Relaxed structures: PbAlGeH

A uniaxial stress strained PbAlGeH along [0001]. Positive strain is tensile. Indices refer to the conventional cell of the ordered crystal (P3m1). The atoms and the rest of the lattice relaxed, so that the only stress is the imposed one.

PbAlGeH (P3m1), relaxed in LDA (CP2K):
{"group": "P3m1", "cell": {"a": 4.159, "c": 4.735}, "sites": [["Al", "1a", 0, 0, 0.4509], ["Ge", "1c", "2/3", "1/3", 0.5948], ["H", "1a", 0, 0, 0.0921], ["Pb", "1b", "1/3", "2/3", 0.9914]]}

PbAlGeH (P3m1), -1.5% uniaxial strain along [0001], relaxed in PBEsol (GPAW):
{"group": "P3m1", "cell": {"a": 4.239, "c": 4.67}, "sites": [["Al", "1a", 0, 0, 0.4543], ["Ge", "1c", "2/3", "1/3", 0.5907], ["H", "1a", 0, 0, 0.0837], ["Pb", "1b", "1/3", "2/3", 0.0004]]}

PbAlGeH (P3m1), -1.5% uniaxial strain along [0001], relaxed in LDA (CP2K):
{"group": "P3m1", "cell": {"a": 4.172, "c": 4.666}, "sites": [["Al", "1a", 0, 0, 0.4523], ["Ge", "1c", "2/3", "1/3", 0.5931], ["H", "1a", 0, 0, 0.0882], ["Pb", "1b", "1/3", "2/3", 0.9955]]}

PbAlGeH (P3m1), +1.5% uniaxial strain along [0001], relaxed in PBEsol (GPAW):
{"group": "P3m1", "cell": {"a": 4.212, "c": 4.812}, "sites": [["Al", "1a", 0, 0, 0.4514], ["Ge", "1c", "2/3", "1/3", 0.5941], ["H", "1a", 0, 0, 0.0921], ["Pb", "1b", "1/3", "2/3", 0.9916]]}

PbAlGeH (P3m1), +1.5% uniaxial strain along [0001], relaxed in LDA (CP2K):
{"group": "P3m1", "cell": {"a": 4.145, "c": 4.808}, "sites": [["Al", "1a", 0, 0, 0.4494], ["Ge", "1c", "2/3", "1/3", 0.5967], ["H", "1a", 0, 0, 0.0962], ["Pb", "1b", "1/3", "2/3", 0.9869]]}

PbAlGeH (P3m1), +3% uniaxial strain along [0001], relaxed in PBEsol (GPAW):
{"group": "P3m1", "cell": {"a": 4.198, "c": 4.883}, "sites": [["Al", "1a", 0, 0, 0.45], ["Ge", "1c", "2/3", "1/3", 0.596], ["H", "1a", 0, 0, 0.096], ["Pb", "1b", "1/3", "2/3", 0.9872]]}

PbAlGeH (P3m1), +3% uniaxial strain along [0001], relaxed in LDA (CP2K):
{"group": "P3m1", "cell": {"a": 4.132, "c": 4.88}, "sites": [["Al", "1a", 0, 0, 0.4482], ["Ge", "1c", "2/3", "1/3", 0.5983], ["H", "1a", 0, 0, 0.1002], ["Pb", "1b", "1/3", "2/3", 0.9825]]}

PbAlGeH (P3m1), +3% uniaxial strain along [0001], other dimensions held, relaxed in PBEsol (GPAW):
{"group": "P3m1", "cell": {"a": 4.225, "c": 4.883}, "sites": [["Al", "1a", 0, 0, 0.451], ["Ge", "1c", "2/3", "1/3", 0.5947], ["H", "1a", 0, 0, 0.0968], ["Pb", "1b", "1/3", "2/3", 0.9866]]}

PbAlGeH (P3m1), +3% uniaxial strain along [0001], other dimensions held, relaxed in LDA (CP2K):
{"group": "P3m1", "cell": {"a": 4.158, "c": 4.88}, "sites": [["Al", "1a", 0, 0, 0.4492], ["Ge", "1c", "2/3", "1/3", 0.5971], ["H", "1a", 0, 0, 0.1009], ["Pb", "1b", "1/3", "2/3", 0.982]]}
